Crystal record: Zr2TaCu3 (P4/mmm)

Zr2TaCu3 was built from Zr2TiZn3 (P4/mmm) by replacing Zn by Cu, then replacing Ti by Ta.

Structure relaxed by r2SCAN in our DFT code. Relaxed separately: the hybrid HSE06 (our DFT code), PBEsol (our DFT code) and the machine-learned potential PET-OMat-S.

Computing times, on virtual CPUs of a shared AMD EPYC server
Method | k-points | One run
r2SCAN (our DFT code) | 13×13×4 | 58 s on 1 CPU
r2SCAN (VASP) | 13×13×4 | not given
PBEsol (our DFT code) | 13×13×4 | 38 s on 1 CPU
r2SCAN+rVV10 (our DFT code) | 13×13×4 | 34 s on 1 CPU
HSE06 (our DFT code) | 11×11×3 | 55 s on 6 CPUs
HSEsol (our DFT code) | 11×11×3 | 58 s on 4 CPUs
PET-OMat-S | n/a | under 1 s on 1 CPU
One run is the wall time to compute the 6-atom cell from scratch, at fixed geometry with those k-points, plus any analysis of its bands, orbitals and charges, which differs between methods.

A machine-learned potential finds that this structure, once disturbed, distorts and gains at least 18 meV per atom. HSE06 tends to make a metal's bands too wide and its moments too large, so a GGA is often nearer to measurement. The density of states is a broadened average over interpolated bands, and can be 20% or more from the value at the Fermi level itself.

The crystal is tetragonal (P4/mmm). Its primitive cell in POSCAR format:
Zr2TaCu3
1.0
3.1835 0 0
0 3.1835 0
0 0 9.7069
Ta Cu Zr
1 3 2
Direct
0 0 0
0.5 0.5 0.5
0.5 0.5 0.146
0.5 0.5 0.854
0 0 0.3251
0 0 0.6749

Property | Method and value
Formation energy (eV/atom) | r2SCAN gives 0.004, HSE06 gives 0.051, PBEsol gives −0.011, PET-OMat-S gives −0.009
Volume per atom (Å³) | r2SCAN gives 16.40, HSE06 gives 16.56, PBEsol gives 16.03, PET-OMat-S gives 16.59
Bulk modulus (GPa) | PBEsol gives 149, PET-OMat-S gives 134
Density of states at E_F (states/eV per atom) | r2SCAN gives 1.02, HSE06 gives 0.86, PBEsol gives 1.00
Shear modulus (GPa) | PBEsol gives 32, PET-OMat-S gives 28
Highest phonon at Γ (cm⁻¹) | PBEsol gives 182, PET-OMat-S gives 168

It has no band gap in r2SCAN. It has none in HSE06 or HSEsol either.

At 0 K, PBEsol finds no imaginary vibration at the zone centre, though PET-OMat-S finds it unstable, with imaginary vibration in a supercell of 24 atoms (down to 46i cm⁻¹).